Relaxed structures: W6Ag

Films of W6Ag were cut with (10-10), (11-20) or (10-11) faces. Each has the bulk's composition, and bare surfaces. Indices refer to the conventional cell of the ordered crystal (R-3). On the cubic axes of the simpler crystal in which Ag and W aren't told apart, (10-10) is of the type {541}, (11-20) is of the type {321} and (10-11) is of the type {653}. The in-plane lattice was held at the bulk's, and all atoms relaxed.

W6Ag (R-3), relaxed in PBEsol:
{"group": "R-3", "cell": {"a": 11.916, "c": 2.696}, "sites": [["Ag", "3b", 0, 0, 0.5], ["W", "18f", 0.0488, 0.2401, 0.1625]]}

W6Ag (R-3), relaxed in r2SCAN+rVV10:
{"group": "R-3", "cell": {"a": 11.943, "c": 2.701}, "sites": [["Ag", "3b", 0, 0, 0.5], ["W", "18f", 0.0485, 0.2398, 0.1626]]}

The (10-10) surface of W6Ag (R-3), 10.3 Å film, relaxed in r2SCAN:
21
Lattice="2.7082 0 0 0 11.9772 0 0 0 22.811" pbc="T T F"
W 2.194 10.285 6.735
W 0.417 0.793 7.097
W 1.375 3.246 7.562
Ag 2.083 5.997 7.77
W 0.454 8.532 8.507
W 1.385 11.081 8.972
W 2.215 1.709 9.428
W 0.446 4.298 9.897
W 1.387 6.795 10.418
W 2.32 9.331 10.926
Ag 0.451 0 11.405
W 1.291 2.646 11.885
W 2.224 5.182 12.393
W 0.457 7.679 12.914
W 1.396 10.269 13.383
W 2.226 0.897 13.839
W 0.449 3.445 14.304
Ag 1.528 5.98 15.041
W 2.236 8.731 15.249
W 0.486 11.185 15.714
W 1.417 1.693 16.076

The (10-10) surface of W6Ag (R-3), 10.3 Å film, relaxed in PBEsol:
21
Lattice="2.6962 0 0 0 11.9156 0 0 0 22.811" pbc="T T F"
W 2.191 10.227 6.76
W 0.411 0.786 7.121
W 1.358 3.234 7.576
Ag 2.015 5.973 7.796
W 0.457 8.472 8.512
W 1.383 11.019 8.993
W 2.202 1.703 9.445
W 0.437 4.282 9.895
W 1.384 6.765 10.431
W 2.316 9.278 10.929
Ag 0.449 0 11.405
W 1.279 2.637 11.882
W 2.211 5.151 12.38
W 0.461 7.633 12.916
W 1.393 10.213 13.366
W 2.212 0.896 13.818
W 0.442 3.443 14.299
Ag 1.58 5.943 15.015
W 2.237 8.682 15.235
W 0.488 11.13 15.69
W 1.404 1.688 16.051

The (11-20) surface of W6Ag (R-3), 11.9 Å film, relaxed in r2SCAN:
14
Lattice="2.7082 0 0 -0.9027 6.9151 0 0 0 24.0978" pbc="T T F"
W 0.431 3.913 6.625
W 1.33 1.484 7.398
W 1.455 5.984 8.106
Ag 2.013 3.481 9.12
W 0.502 1.002 9.875
W 0.484 5.46 10.745
W 1.349 2.968 11.671
W 2.262 0.49 12.426
W -0.484 4.913 13.353
W 0.401 2.455 14.222
Ag 0.695 6.892 14.978
W 1.253 4.388 15.992
W 2.281 1.974 16.7
W -0.431 6.46 17.472

The (11-20) surface of W6Ag (R-3), 11.9 Å film, relaxed in PBEsol:
14
Lattice="2.6962 0 0 -0.8987 6.8795 0 0 0 24.0978" pbc="T T F"
W 0.439 3.886 6.709
W 1.376 1.466 7.387
W 1.481 5.972 8.126
Ag 1.912 3.464 9.142
W 0.508 1.005 9.874
W 0.473 5.431 10.75
W 1.342 2.949 11.687
W 2.253 0.491 12.41
W -0.473 4.888 13.348
W 0.391 2.434 14.224
Ag 0.784 6.855 14.956
W 1.216 4.348 15.972
W 2.219 1.973 16.711
W -0.439 6.434 17.389

The (10-11) surface of W6Ag (R-3), 7.8 Å film, relaxed in r2SCAN:
21
Lattice="6.9737 -0.0001 0 -3.3115 6.1374 0 0 0 20.4208" pbc="T T F"
W 0.481 2.565 6.758
W 4.952 1.59 7.092
W 2.437 0.698 7.356
Ag 3.512 5.658 7.368
W 0.885 4.86 7.976
W -1.577 3.89 8.303
W 2.802 2.953 8.532
W 0.194 1.979 9.139
W 4.602 1.064 9.502
W 2.049 0.105 9.825
Ag 3.136 5.255 10.21
W 0.56 4.268 10.595
W 4.981 3.308 10.919
W 2.415 2.393 11.282
W -0.193 1.42 11.889
W 4.186 0.483 12.118
W -1.588 5.65 12.445
W 0.172 3.674 13.065
Ag 2.76 4.851 13.053
W 4.631 2.782 13.328
W 2.128 1.808 13.663

The (10-11) surface of W6Ag (R-3), 7.8 Å film, relaxed in PBEsol:
21
Lattice="6.9379 0 0 -3.2943 6.1059 0 0 0 20.4208" pbc="T T F"
W 0.492 2.529 6.783
W 4.924 1.583 7.105
W 2.418 0.68 7.374
Ag 3.488 5.627 7.381
W 0.88 4.836 7.983
W -1.573 3.87 8.309
W 2.787 2.948 8.534
W 0.194 1.955 9.157
W 4.576 1.057 9.51
W 2.037 0.094 9.834
Ag 3.12 5.228 10.21
W 0.559 4.257 10.587
W 4.957 3.293 10.911
W 2.402 2.396 11.264
W -0.191 1.402 11.887
W 4.169 0.481 12.112
W -1.579 5.62 12.438
W 0.178 3.67 13.047
Ag 2.751 4.829 13.04
W 4.61 2.768 13.316
W 2.104 1.821 13.637

The (10-11) surface of W6Ag (R-3), 7.8 Å film, relaxed in r2SCAN+rVV10:
21
Lattice="6.954 -0.0001 0 -3.302 6.12 0 0 0 20.4208" pbc="T T F"
W 0.483 2.558 6.761
W 4.936 1.589 7.09
W 2.431 0.693 7.357
Ag 3.5 5.651 7.395
W 0.885 4.848 7.981
W -1.574 3.88 8.307
W 2.795 2.947 8.539
W 0.194 1.972 9.142
W 4.589 1.061 9.502
W 2.043 0.103 9.826
Ag 3.127 5.24 10.21
W 0.559 4.257 10.595
W 4.967 3.299 10.919
W 2.408 2.388 11.279
W -0.193 1.413 11.882
W 4.176 0.48 12.114
W -1.585 5.632 12.44
Ag 2.754 4.829 13.026
W 0.171 3.667 13.064
W 4.619 2.771 13.33
W 2.119 1.802 13.66
